Relaxed structures: RuCoAl2

In RuCoAl2, every Co atom was replaced by Ni or Cu. Each began in the structure of RuCoAl2, and the atoms and the lattice relaxed within its symmetry.

RuCoAl2 (Cmmm), relaxed in r2SCAN (our DFT code):
{"group": "Cmmm", "cell": {"a": 5.793, "b": 11.616, "c": 2.938}, "sites": [["Al", "4e", 0.25, 0.25, 0], ["Al", "4g", 0.2424, 0, 0], ["Co", "4j", 0, 0.1229, 0.5], ["Ru", "4j", 0, 0.3732, 0.5]]}

RuCoAl2 (Cmmm), relaxed in PBEsol (our DFT code):
{"group": "Cmmm", "cell": {"a": 5.786, "b": 11.606, "c": 2.931}, "sites": [["Al", "4e", 0.25, 0.25, 0], ["Al", "4g", 0.241, 0, 0], ["Co", "4j", 0, 0.1235, 0.5], ["Ru", "4j", 0, 0.3738, 0.5]]}

RuCoAl2 (Cmmm), relaxed in GAM (VASP):
{"group": "Cmmm", "cell": {"a": 5.826, "b": 11.696, "c": 2.954}, "sites": [["Al", "4e", 0.25, 0.25, 0], ["Al", "4g", 0.2405, 0, 0], ["Co", "4j", 0, 0.1244, 0.5], ["Ru", "4j", 0, 0.3743, 0.5]]}

RuCoAl2 (Cmmm), relaxed in LDA (VASP):
{"group": "Cmmm", "cell": {"a": 5.75, "b": 11.528, "c": 2.912}, "sites": [["Al", "4e", 0.25, 0.25, 0], ["Al", "4g", 0.2394, 0, 0], ["Co", "4j", 0, 0.1237, 0.5], ["Ru", "4j", 0, 0.374, 0.5]]}

RuCoAl2 (Cmmm), relaxed in r2SCAN+rVV10 (our DFT code):
{"group": "Cmmm", "cell": {"a": 5.782, "b": 11.592, "c": 2.931}, "sites": [["Al", "4e", 0.25, 0.25, 0], ["Al", "4g", 0.2421, 0, 0], ["Co", "4j", 0, 0.1229, 0.5], ["Ru", "4j", 0, 0.3733, 0.5]]}

RuNiAl2 (Cmmm), relaxed in r2SCAN (our DFT code):
{"group": "Cmmm", "cell": {"a": 5.739, "b": 11.549, "c": 3.024}, "sites": [["Al", "4e", 0.25, 0.25, 0], ["Al", "4g", 0.2499, 0.5, 0], ["Ni", "4j", 0, 0.1207, 0.5], ["Ru", "4j", 0, 0.3707, 0.5]]}

RuNiAl2 (Cmmm), relaxed in LDA (VASP):
{"group": "Cmmm", "cell": {"a": 5.69, "b": 11.464, "c": 3.002}, "sites": [["Al", "4e", 0.25, 0.25, 0], ["Al", "4g", 0.2481, 0, 0], ["Ni", "4j", 0, 0.121, 0.5], ["Ru", "4j", 0, 0.3711, 0.5]]}

RuCuAl2 (Cmmm), relaxed in r2SCAN (our DFT code):
{"group": "Cmmm", "cell": {"a": 5.746, "b": 11.976, "c": 3.037}, "sites": [["Al", "4e", 0.25, 0.25, 0], ["Al", "4g", 0.2442, 0.5, 0], ["Cu", "4j", 0, 0.1253, 0.5], ["Ru", "4j", 0, 0.3718, 0.5]]}

RuCuAl2 (Cmmm), relaxed in PBEsol (our DFT code):
{"group": "Cmmm", "cell": {"a": 5.727, "b": 11.979, "c": 3.032}, "sites": [["Al", "4e", 0.25, 0.25, 0], ["Al", "4g", 0.245, 0.5, 0], ["Cu", "4j", 0, 0.1256, 0.5], ["Ru", "4j", 0, 0.3719, 0.5]]}

RuCuAl2 (Cmmm), relaxed in GAM (VASP):
{"group": "Cmmm", "cell": {"a": 5.832, "b": 12.025, "c": 3.055}, "sites": [["Al", "4e", 0.25, 0.25, 0], ["Al", "4g", 0.2431, 0.5, 0], ["Cu", "4j", 0, 0.1251, 0.5], ["Ru", "4j", 0, 0.3718, 0.5]]}

RuCuAl2 (Cmmm), relaxed in LDA (VASP):
{"group": "Cmmm", "cell": {"a": 5.684, "b": 11.905, "c": 3.014}, "sites": [["Al", "4e", 0.25, 0.25, 0], ["Al", "4g", 0.2464, 0.5, 0], ["Cu", "4j", 0, 0.1259, 0.5], ["Ru", "4j", 0, 0.372, 0.5]]}

RuCuAl2 (Cmmm), relaxed in r2SCAN+rVV10 (our DFT code):
{"group": "Cmmm", "cell": {"a": 5.73, "b": 11.95, "c": 3.032}, "sites": [["Al", "4e", 0.25, 0.25, 0], ["Al", "4g", 0.2449, 0.5, 0], ["Cu", "4j", 0, 0.1255, 0.5], ["Ru", "4j", 0, 0.3719, 0.5]]}
